Crystal record: Hf2Zr3TaN6 (P3m1)

The starting structure is that of HfN (P6_3/mmc), with 1/2 of the Hf replaced by Zr and 1/6 of the Hf replaced by Ta in one ordered arrangement.

How was it computed?
Structure relaxed by r2SCAN in the program VASP. Relaxed separately: PBE (VASP) and the machine-learned potential PET-MAD-S 1.6.

Computing times, on virtual CPUs of a shared server
Method | k-points | One run
r2SCAN (VASP) | 11×11×2 | not given
r2SCAN (GPAW) | 11×11×2 | 12 min on 8 CPUs
PBE (VASP) | 11×11×2 | not given
LAK (VASP) | 11×11×2 | not given
PET-MAD-S 1.6 | n/a | under 1 s on 1 CPU
One run is the wall time to compute the 12-atom cell from scratch, at fixed geometry with those k-points, plus any analysis of its bands, orbitals and charges, which differs between methods.

The density of states is a broadened average over interpolated bands, and can be 20% or more from the value at the Fermi level itself.

Where are the atoms?
The crystal is trigonal (P3m1). Its primitive cell in fractional coordinates:
a, b, c = 3.126, 3.126, 16.452 Å; α, β, γ = 90°, 90°, 120°
N 0.3333 0.6667 0.9995
N 0.3333 0.6667 0.1636
N 0.3333 0.6667 0.3327
N 0.3333 0.6667 0.5046
N 0.3333 0.6667 0.6635
N 0.3333 0.6667 0.836
Zr 0 0 0.2492
Zr 0.6667 0.3333 0.4156
Zr 0.6667 0.3333 0.7521
Hf 0.6667 0.3333 0.0824
Hf 0 0 0.9169
Ta 0 0 0.5839

What does the calculation predict?
Property | r2SCAN | PBE | PET-MAD-S 1.6
Formation energy (eV/atom) | −1.829 | −1.604 | −1.845
Bulk modulus (GPa) | n/a | n/a | 225
Density of states within 0.4 eV of E_F (states/eV per atom) | 0.27 | 0.29 | n/a

What is known of its stability?
At 0 K, PET-MAD-S 1.6 finds no imaginary vibration in a supercell of 48 atoms.